Ag4Ga3 (I4mm)

This crystal was derived from Ag4Al3 (I4mm) by replacing Al by Ga.

Method
r2SCAN: meta-GGA DFT (VASP), gave the structure
PBEsol: plane-wave DFT (VASP), relaxed for itself
MACE-MPA-0: machine-learned potential, relaxed for itself
BEEF-vdW: plane-wave DFT (VASP), relaxed for itself

Computing times, on virtual CPUs of a shared Intel Xeon server
Method | k-points | One run
r2SCAN (VASP) | 12×12×12 | 3.6 min on 4 CPUs
PBEsol (VASP) | 12×12×12 | 2.5 min on 2 CPUs
BEEF-vdW (VASP) | 12×12×12 | 3.6 min on 2 CPUs
MACE-MPA-0 | n/a | under 1 s on 1 CPU
One run is the wall time to compute the 7-atom cell from scratch, at fixed geometry with those k-points, plus any analysis of its bands, orbitals and charges, which differs between methods.

A machine-learned potential finds that this structure, once disturbed, distorts and gains at least 9 meV per atom. BEEF-vdW is a GGA with nonlocal correlation for dispersion forces, fitted with surface chemistry in mind. The density of states is a broadened average over interpolated bands, and can be 20% or more from the value at the Fermi level itself.

Structure
The crystal is tetragonal (I4mm). Its primitive cell in POSCAR format:
Ag4Ga3
1.0
-2.8702 0 0
0 -2.8702 0
-1.4351 1.4351 14.6361
Ga Ag
3 4
Direct
0.4282 0.5718 0.1437
0.5704 0.4296 0.8591
0.8538 0.1462 0.2924
0.0013 0.9987 0.9974
0.1392 0.8608 0.7216
0.2837 0.7163 0.4326
0.7115 0.2885 0.5769

Properties
Property | r2SCAN | PBEsol | MACE-MPA-0 | BEEF-vdW
Formation energy (eV/atom) | 0.067 | 0.008 | 0.004 | 0.026
Volume per atom (Å³) | 17.22 | 16.74 | 17.95 | 18.71
Density of states at E_F (states/eV per atom) | 0.37 | 0.38 | n/a | 0.39

It has no band gap in r2SCAN. With 16×16×16 k-points in place of 12×12×12, r2SCAN gives a density of states at E_F of 0.30 states/eV per atom.

Stability
At 0 K, MACE-MPA-0 finds a vibration that is very soft or unstable. In r2SCAN it is unstable against its elements.